In3BNP3 (Amm2)

This crystal was modelled from In3GaNP3 (Amm2; itself made from InP by substitution) by replacing Ga by B.

The geometry is from PBE (our DFT code, 420 eV cutoff) under symmetry constraints. Values from the machine-learned potential SevenNet-l3i5+D3(BJ), r2SCAN (our DFT code) and PBEsol (VASP) follow a separate relaxation.

Computing times, on virtual CPUs of a shared Intel Xeon (Granite Rapids) server
Method | k-points | One run
PBE (our DFT code) | 7×4×4 | 37 s on 1 CPU
PBEsol (VASP) | 7×4×4 | not given
r2SCAN (our DFT code) | 7×4×4 | 41 s on 1 CPU
HSE06 (VASP) | 4×2×2 | not given
SevenNet-l3i5+D3(BJ) | n/a | under 1 s on 1 CPU
One run is the wall time to compute the 8-atom cell from scratch, at fixed geometry with those k-points, plus any analysis of its bands, orbitals and charges, which differs between methods.

The formation energy's elemental references include orthorhombic P.

Property | PBE | SevenNet-l3i5+D3(BJ) | r2SCAN | PBEsol
Formation energy (eV/atom) | −0.012 | −0.048 | −0.138 | −0.040
Volume per atom (Å³) | 19.65 | 18.39 | 19.23 | 18.95
Bulk modulus (GPa) | 84 | 91 | 94 | n/a
Highest TO phonon at Γ (cm⁻¹) | 676 | 713 | 692 | n/a

It has no band gap in PBE.

At 0 K, PBE finds no imaginary vibration at the zone centre.

The crystal is orthorhombic (Amm2). Its primitive cell in POSCAR format:
In3BNP3
1.0
3.7428 0 0
0 3.826 5.488
0 -3.826 5.488
N P B In
1 3 1 3
Direct
0.5 0.8756 0.8756
0.5 0.4038 0.4038
0 0.39 0.8216
0 0.8216 0.39
0 0.5055 0.5055
0 0.9821 0.9821
0.5 0.9914 0.5299
0.5 0.5299 0.9914

B has 4 P at 1.98 to 2.18 Å.